Computed properties of Sc5Se4S (I4/m)

The starting structure is a calculated one from the Alexandria database (agm003652496).

We optimised the atoms and lattice with plane-wave r2SCAN in our DFT code, keeping the symmetry. We then ran the hybrid HSE06 (our DFT code) and the hybrid HISS+SOC (our DFT code) on the result. For comparison we relaxed it with PBEsol (our DFT code).

Computing times, on virtual CPUs of a shared Intel Xeon server
Method | k-points | One run
r2SCAN (our DFT code) | 7×7×7 | 97 s on 1 CPU
r2SCAN (VASP) | 7×7×7 | not given
PBEsol (our DFT code) | 7×7×7 | 75 s on 1 CPU
rMS-RPBEl (VASP) | 7×7×7 | not given
r2SCAN+SOC (our DFT code) | 7×7×7 | 58 s on 4 CPUs
HSE06 (our DFT code) | 7×7×7 | 81 s on 12 CPUs
HISS+SOC (our DFT code) | 7×7×7 | 10 min on 16 CPUs
One run is the wall time to compute the 10-atom cell from scratch, at fixed geometry with those k-points, plus any analysis of its bands, orbitals and charges, which differs between methods.

The formation energy's elemental references include the S8 molecule. HSE06 tends to make a metal's bands too wide and its moments too large, so a GGA is often nearer to measurement. HISS+SOC tends to make a metal's bands too wide and its moments too large, so a GGA is often nearer to measurement. HISS is a doubly range-separated hybrid on PBE, with exact exchange only at middle range. The density of states is a broadened average over interpolated bands, and can be 20% or more from the value at the Fermi level itself.

{"space_group": "I4/m (No. 87)", "abc_angstrom": [8.586, 8.586, 5.4], "angles": [90, 90, 90], "sites": [["S", "2b", 0, 0, 0.5], ["Sc", "2a", 0, 0, 0], ["Sc", "8h", 0.2262, 0.4066, 0], ["Se", "8h", 0.3031, 0.0942, 0]]}

Property | Method and value
Formation energy (eV/atom) | r2SCAN gives −1.896, PBEsol gives −1.754
Volume per atom (Å³) | r2SCAN gives 19.90, PBEsol gives 19.16
Bulk modulus (GPa) | PBEsol gives 91
Density of states at E_F (states/eV per atom) | r2SCAN gives 0.41, HSE06 gives 0.30, PBEsol gives 0.47, HISS+SOC gives 0.28
Shear modulus (GPa) | PBEsol gives 47
Debye temperature from elasticity (K) | PBEsol gives 380
Highest phonon at Γ (cm⁻¹) | PBEsol gives 392

It has no band gap in r2SCAN, and the states at the Fermi level are mainly Sc d. It has none in HSE06 or HISS+SOC either.

At 0 K, PBEsol finds no imaginary vibration at the zone centre.